Magnetic moments of Rb2Fe2Nb4O13 (C2/m)

The starting structure is that of K2Fe2Nb4O13 (C2/m), with K replaced by Rb.

VASP relaxed the atoms and the lattice in PBE+U, with PBE PAW potentials (O, Fe_pv, Rb_sv, Nb_pv), a 520 eV cutoff, Gaussian smearing of 0.05 eV, U = 5.3 eV on Fe d and 6×6×3 k-points along the computed cell's own vectors. r2SCAN was run once at that geometry, with no U, from the same starting spins. The spins are collinear and spin–orbit coupling is left out, so no moment has an orbital part. An atom's moment is the part within a sphere round it, so the atoms' moments needn't add up to the cell's. In a test, such moments on V to Ni lay typically 0.2 to 0.4 μB from measured ordered moments. In a test, a search of spin orders like the one below ended with antiparallel spins for three in four known antiferromagnets, and with parallel ones for seven in eight ferromagnets.

Computing times, on virtual CPUs of a shared Intel Xeon server
Method | k-points | Work | Runs | Total CPU time
PBE+U (VASP) | 6×6×3 | 1 cell of 21 atoms, relaxed | 4 | 7.4 h
r2SCAN (VASP) | 6×6×3 | 1 cell of 21 atoms, fixed geometry | 1 | 2 h
A total includes any relaxation, mostly from another method's geometry, and further runs for band edges, spin states, other properties or references, whose cells and meshes can differ.

The PBE+U formation energy is against the pure elements, each relaxed by the same method but with no U on Fe. It includes the fitted corrections of Wang et al. (2021) that the Materials Project uses: −0.687 eV for each O and −2.256 eV for each Fe. In a test on known compounds, such values lay typically 0.05 eV per atom from measured enthalpies, and over 0.18 in one case of ten. It doesn't show whether the crystal is stable against other compounds.

The crystal is monoclinic (C2/m). Its 21-atom cell in JSON:
{"lattice_angstrom": [[0.0, -3.9731, 0.0], [-8.4094, 1.9866, 0.0068], [1.7682, 0.0, -9.4734]], "species": ["O", "O", "O", "O", "O", "O", "O", "O", "O", "O", "O", "O", "O", "Fe", "Fe", "Rb", "Rb", "Nb", "Nb", "Nb", "Nb"], "fractional": [[0.624, 0.2479, 0.6094], [0.376, 0.7521, 0.3906], [0.0, 0.0, 0.5], [0.7014, 0.4028, 0.9365], [0.2986, 0.5972, 0.0635], [0.1613, 0.3226, 0.4199], [0.8387, 0.6774, 0.5801], [0.073, 0.1459, 0.802], [0.778, 0.5561, 0.263], [0.222, 0.4439, 0.737], [0.927, 0.8541, 0.198], [0.1353, 0.2706, 0.1071], [0.8647, 0.7294, 0.8929], [0.7631, 0.5261, 0.7217], [0.2369, 0.4739, 0.2783], [0.5492, 0.0984, 0.2444], [0.4508, 0.9016, 0.7556], [0.8327, 0.6654, 0.0662], [0.8822, 0.7645, 0.4179], [0.1673, 0.3346, 0.9338], [0.1178, 0.2355, 0.5821]]}

Spin moments in μB, in the same order of atoms:
PBE+U: 0.02 0.02 0.00 0.02 0.02 0.01 0.01 0.00 0.03 0.03 0.00 0.02 0.02 3.74 3.74 0.00 0.00 0.01 0.03 0.01 0.03
r2SCAN: 0.04 0.04 0.01 0.03 0.03 0.04 0.04 0.01 0.07 0.07 0.01 0.04 0.04 3.67 3.67 0.00 0.00 0.00 0.00 0.00 0.00

Property | Method and value
Net spin moment of the 21-atom cell | PBE+U gives 8.00 μB, r2SCAN gives 8.00 μB
Formation energy | PBE+U gives −2.681 eV/atom
Volume | PBE+U gives 15.07 Å³ per atom

In PBE+U the state given has parallel spins, and a gap at the computed k-points. Its spins started with sizes of 5 μB on Fe and 0.6 μB on Nb. The crystal was first relaxed from a start with parallel spins, and one other pattern of signs was then tried at that geometry. The first state is the one given. The other had antiparallel spins that cancel, and lay within 1 meV per atom of Fe of it, above or below. So small a difference leaves the true order open. The relaxation kept the symmetry of the atoms and their starting spins. Any distortions of under 0.02 Å were then averaged out.